Relaxed structures: Co3NiSi8

One point defect at a time was put into Co3NiSi8: Si vacancy; Co vacancy; Si-on-Co antisite. The perfect cell has 24 atoms. Its lattice was held, and the atoms relaxed.

Co3NiSi8 (Pm-3m), relaxed in r2SCAN (VASP):
{"group": "Pm-3m", "cell": {"a": 5.322}, "sites": [["Co", "3c", 0, 0.5, 0.5], ["Ni", "1a", 0, 0, 0], ["Si", "8g", 0.2521, 0.2521, 0.2521]]}

Co3NiSi8 (Pm-3m), relaxed in LDA (Quantum ESPRESSO):
{"group": "Pm-3m", "cell": {"a": 5.283}, "sites": [["Co", "3c", 0, 0.5, 0.5], ["Ni", "1a", 0, 0, 0], ["Si", "8g", 0.2521, 0.2521, 0.2521]]}

A neutral Si vacancy in Co3NiSi8 (Pm-3m), 24-atom cell, relaxed in r2SCAN (VASP):
{"group": "R3m", "cell": {"a": 7.527, "c": 18.438}, "sites": [["Co", "9b", 0.0003, 0.5001, 0], ["Co", "9b", 0.1667, 0.3334, 0.8335], ["Ni", "3a", 0, 0, 0.4985], ["Ni", "3a", 0, 0, 0.9998], ["Si", "3a", 0, 0, 0.1266], ["Si", "3a", 0, 0, 0.6268], ["Si", "3a", 0, 0, 0.8738], ["Si", "9b", 0.001, 0.5005, 0.3758], ["Si", "9b", 0.0032, 0.5016, 0.8747], ["Si", "9b", 0.1677, 0.3354, 0.9579], ["Si", "9b", 0.1687, 0.3374, 0.4582]]}

A neutral Si vacancy in Co3NiSi8 (Pm-3m), 24-atom cell, relaxed in PBEsol (VASP):
{"group": "R3m", "cell": {"a": 7.528, "c": 18.441}, "sites": [["Co", "9b", 0.1668, 0.3336, 0.8336], ["Co", "9b", 0.1674, 0.3347, 0.3332], ["Ni", "3a", 0, 0, 0.4986], ["Ni", "3a", 0, 0, 0.9999], ["Si", "3a", 0, 0, 0.1266], ["Si", "3a", 0, 0, 0.6265], ["Si", "3a", 0, 0, 0.874], ["Si", "9b", 0.0011, 0.5006, 0.3758], ["Si", "9b", 0.0029, 0.5015, 0.8748], ["Si", "9b", 0.1682, 0.3364, 0.4578], ["Si", "9b", 0.1686, 0.3371, 0.9583]]}

A neutral Co vacancy in Co3NiSi8 (Pm-3m), 24-atom cell, relaxed in r2SCAN (VASP):
{"group": "I4/mmm", "cell": {"a": 7.527, "c": 10.645}, "sites": [["Co", "2b", 0, 0, 0.5], ["Co", "8f", 0.25, 0.25, 0.25], ["Ni", "4c", 0, 0.5, 0], ["Si", "16n", 0, 0.2464, 0.1243], ["Si", "16n", 0, 0.247, 0.3745]]}

A neutral Co vacancy in Co3NiSi8 (Pm-3m), 24-atom cell, relaxed in PBEsol (VASP):
{"group": "I4/mmm", "cell": {"a": 7.528, "c": 10.647}, "sites": [["Co", "2b", 0, 0, 0.5], ["Co", "8f", 0.25, 0.25, 0.25], ["Ni", "4c", 0, 0.5, 0], ["Si", "16n", 0, 0.2455, 0.1239], ["Si", "16n", 0, 0.2472, 0.3745]]}

A neutral Si-on-Co antisite in Co3NiSi8 (Pm-3m), 24-atom cell, relaxed in r2SCAN (VASP):
{"group": "I4/mmm", "cell": {"a": 7.527, "c": 10.645}, "sites": [["Co", "2b", 0, 0, 0.5], ["Co", "8f", 0.25, 0.25, 0.25], ["Ni", "4c", 0, 0.5, 0], ["Si", "2a", 0, 0, 0], ["Si", "16n", 0, 0.2447, 0.3761], ["Si", "16n", 0, 0.2623, 0.1329]]}

A neutral Si-on-Co antisite in Co3NiSi8 (Pm-3m), 24-atom cell, relaxed in PBEsol (VASP):
{"group": "I4/mmm", "cell": {"a": 7.528, "c": 10.647}, "sites": [["Co", "2b", 0, 0, 0.5], ["Co", "8f", 0.25, 0.25, 0.25], ["Ni", "4c", 0, 0.5, 0], ["Si", "2a", 0, 0, 0], ["Si", "16n", 0, 0.2447, 0.376], ["Si", "16n", 0, 0.262, 0.1329]]}

A neutral Si-on-Co antisite in Co3NiSi8 (Pm-3m), 24-atom cell, relaxed in LDA (Quantum ESPRESSO):
{"group": "I4/mmm", "cell": {"a": 7.471, "c": 10.565}, "sites": [["Co", "2b", 0, 0, 0.5], ["Co", "8f", 0.25, 0.25, 0.25], ["Ni", "4c", 0, 0.5, 0], ["Si", "2a", 0, 0, 0], ["Si", "16n", 0, 0.2445, 0.376], ["Si", "16n", 0, 0.2622, 0.133]]}
